Computed properties of RbK2ScBr6 (R3)

This crystal was built from RbK2LaBr6 (R3) by replacing La by Sc.

Method
r2SCAN: meta-GGA DFT (our DFT code), gave the structure
HSE06: hybrid DFT (VASP), relaxed for itself
PBEsol: plane-wave DFT (our DFT code), relaxed for itself

Computing times, on virtual CPUs of a shared AMD EPYC server
Method | k-points | One run
r2SCAN (our DFT code) | 4×4×4 | 57 s on 1 CPU
PBEsol (our DFT code) | 4×4×4 | 27 s on 1 CPU
r2SCAN+SOC (our DFT code) | 4×4×4 | 69 s on 2 CPUs
B1WC (VASP) | 2×2×2 | not given
HSE06 (VASP) | 2×2×2 | not given
One run is the wall time to compute the 10-atom cell from scratch, at fixed geometry with those k-points, plus any analysis of its bands, orbitals and charges, which differs between methods. Semilocal runs correct the energies, forces and stresses of B1WC (VASP) and HSE06 (VASP) for a coarse k-mesh, and a single run's time leaves them out.

The formation energy's elemental references include the Br2 molecule. The HSE06 k-mesh is coarse, which can put its gap about 0.05 eV off.

Properties
Property | r2SCAN | HSE06 | PBEsol
Band gap (eV) | 3.88 | 4.94 | 3.52
Formation energy (eV/atom) | −2.092 | −1.969 | −1.875
Volume per atom (Å³) | 37.85 | 38.78 | 36.82
Mean static permittivity | 5.8 | n/a | 6.4
Bulk modulus (GPa) | n/a | n/a | 14
Mean electronic permittivity | 2.69 | n/a | 2.90

In r2SCAN the gap is nearly direct; the valence edge is mainly Br p; the conduction edge is mainly Sc d.

Stability
At 0 K, r2SCAN finds no imaginary vibration at the zone centre.

Structure
The crystal is trigonal (R3). Its primitive cell in JSON:
{"lattice_angstrom": [[0.0, -4.6175, -6.8328], [-3.9989, 2.3087, -6.8328], [3.9989, 2.3087, -6.8328]], "species": ["K", "K", "Br", "Br", "Br", "Br", "Br", "Br", "Rb", "Sc"], "fractional": [[0.7914, 0.7914, 0.7914], [0.28, 0.28, 0.28], [0.2644, 0.5972, 0.8163], [0.5972, 0.8163, 0.2644], [0.8163, 0.2644, 0.5972], [0.3908, 0.1517, 0.6831], [0.1517, 0.6831, 0.3908], [0.6831, 0.3908, 0.1517], [0.996, 0.996, 0.996], [0.4873, 0.4873, 0.4873]]}